Relaxed structures: Ti3Co2PtSi3

A uniaxial stress strained Ti3Co2PtSi3 along [001]. Positive strain is tensile. Indices refer to the conventional cell of the ordered crystal (Cm). The atoms and the rest of the lattice relaxed, so that the only stress is the imposed one.

Ti3Co2PtSi3 (Cm), +1% uniaxial strain along [001], relaxed in r2SCAN (VASP):
{"group": "Cm", "cell": {"a": 13.075, "b": 3.841, "c": 5.414, "beta": 101.26}, "sites": [["Co", "2a", 0.0001, 0, 0.0179], ["Co", "2a", 0.3038, 0, 0.3438], ["Pt", "2a", 0.1924, 0.5, 0.6274], ["Si", "2a", 0.1307, 0, 0.3587], ["Si", "2a", 0.1726, 0, 0.9214], ["Si", "2a", 0.382, 0.5, 0.5882], ["Ti", "2a", 0.012, 0.5, 0.7765], ["Ti", "2a", 0.3232, 0.5, 0.0713], ["Ti", "2a", 0.4831, 0, 0.2947]]}

Ti3Co2PtSi3 (Cm), +1% uniaxial strain along [001], relaxed in PBEsol (VASP):
{"group": "Cm", "cell": {"a": 12.993, "b": 3.823, "c": 5.354, "beta": 100.52}, "sites": [["Co", "2a", 0.3024, 0, 0.3436], ["Co", "2a", 0.4999, 0.5, 0.0161], ["Pt", "2a", 0.1954, 0.5, 0.6259], ["Si", "2a", 0.1272, 0, 0.3664], ["Si", "2a", 0.1735, 0, 0.9226], ["Si", "2a", 0.3838, 0.5, 0.5877], ["Ti", "2a", 0.0137, 0.5, 0.7728], ["Ti", "2a", 0.3222, 0.5, 0.0716], ["Ti", "2a", 0.4818, 0, 0.2933]]}

Ti3Co2PtSi3 (Cm), +2% uniaxial strain along [001], relaxed in r2SCAN (VASP):
{"group": "Cm", "cell": {"a": 13.065, "b": 3.83, "c": 5.468, "beta": 101.53}, "sites": [["Co", "2a", 0.0003, 0, 0.0186], ["Co", "2a", 0.3042, 0, 0.3436], ["Pt", "2a", 0.1919, 0.5, 0.6283], ["Si", "2a", 0.1312, 0, 0.3584], ["Si", "2a", 0.1724, 0, 0.9227], ["Si", "2a", 0.3814, 0.5, 0.5868], ["Ti", "2a", 0.0117, 0.5, 0.7771], ["Ti", "2a", 0.3235, 0.5, 0.0701], ["Ti", "2a", 0.4833, 0, 0.2944]]}

Ti3Co2PtSi3 (Cm), +2% uniaxial strain along [001], relaxed in PBEsol (VASP):
{"group": "Cm", "cell": {"a": 12.986, "b": 3.809, "c": 5.407, "beta": 100.79}, "sites": [["Co", "2a", 0, 0, 0.0168], ["Co", "2a", 0.3027, 0, 0.3433], ["Pt", "2a", 0.1949, 0.5, 0.6269], ["Si", "2a", 0.1278, 0, 0.3656], ["Si", "2a", 0.1733, 0, 0.9234], ["Si", "2a", 0.3832, 0.5, 0.5864], ["Ti", "2a", 0.0134, 0.5, 0.7735], ["Ti", "2a", 0.3226, 0.5, 0.0705], ["Ti", "2a", 0.482, 0, 0.2936]]}

Ti3Co2PtSi3 (Cm), +3% uniaxial strain along [001], relaxed in r2SCAN (VASP):
{"group": "Cm", "cell": {"a": 13.047, "b": 3.82, "c": 5.522, "beta": 101.78}, "sites": [["Co", "2a", 0.1953, 0.5, 0.6567], ["Co", "2a", 0.4995, 0.5, 0.9808], ["Pt", "2a", 0.3087, 0, 0.3709], ["Si", "2a", 0.1191, 0, 0.4145], ["Si", "2a", 0.3278, 0.5, 0.076], ["Si", "2a", 0.3684, 0.5, 0.6418], ["Ti", "2a", 0.0165, 0.5, 0.7062], ["Ti", "2a", 0.1762, 0, 0.9309], ["Ti", "2a", 0.4885, 0, 0.2222]]}

Ti3Co2PtSi3 (Cm), +3% uniaxial strain along [001], relaxed in PBEsol (VASP):
{"group": "Cm", "cell": {"a": 12.98, "b": 3.795, "c": 5.46, "beta": 101.04}, "sites": [["Co", "2a", 0.0003, 0, 0.0177], ["Co", "2a", 0.303, 0, 0.3428], ["Pt", "2a", 0.1944, 0.5, 0.6278], ["Si", "2a", 0.1283, 0, 0.365], ["Si", "2a", 0.1731, 0, 0.9242], ["Si", "2a", 0.3826, 0.5, 0.5849], ["Ti", "2a", 0.0132, 0.5, 0.7744], ["Ti", "2a", 0.323, 0.5, 0.0692], ["Ti", "2a", 0.4821, 0, 0.294]]}

Ti3Co2PtSi3 (Cm), +3% uniaxial strain along [001], other dimensions held, relaxed in r2SCAN (VASP):
{"group": "Cm", "cell": {"a": 13.099, "b": 3.854, "c": 5.522, "beta": 101.28}, "sites": [["Co", "2a", 0.0008, 0, 0.02], ["Co", "2a", 0.3048, 0, 0.3426], ["Pt", "2a", 0.1911, 0.5, 0.6288], ["Si", "2a", 0.1316, 0, 0.3586], ["Si", "2a", 0.1721, 0, 0.9219], ["Si", "2a", 0.3811, 0.5, 0.5856], ["Ti", "2a", 0.0113, 0.5, 0.7787], ["Ti", "2a", 0.3237, 0.5, 0.0699], ["Ti", "2a", 0.4835, 0, 0.2939]]}

Ti3Co2PtSi3 (Cm), +3% uniaxial strain along [001], other dimensions held, relaxed in PBEsol (VASP):
{"group": "Cm", "cell": {"a": 13.01, "b": 3.837, "c": 5.46, "beta": 100.53}, "sites": [["Co", "2a", 0.0004, 0, 0.0182], ["Co", "2a", 0.3034, 0, 0.3425], ["Pt", "2a", 0.1943, 0.5, 0.6272], ["Si", "2a", 0.1282, 0, 0.3656], ["Si", "2a", 0.1731, 0, 0.9219], ["Si", "2a", 0.383, 0.5, 0.5855], ["Ti", "2a", 0.0129, 0.5, 0.7752], ["Ti", "2a", 0.3226, 0.5, 0.0705], ["Ti", "2a", 0.4821, 0, 0.2933]]}
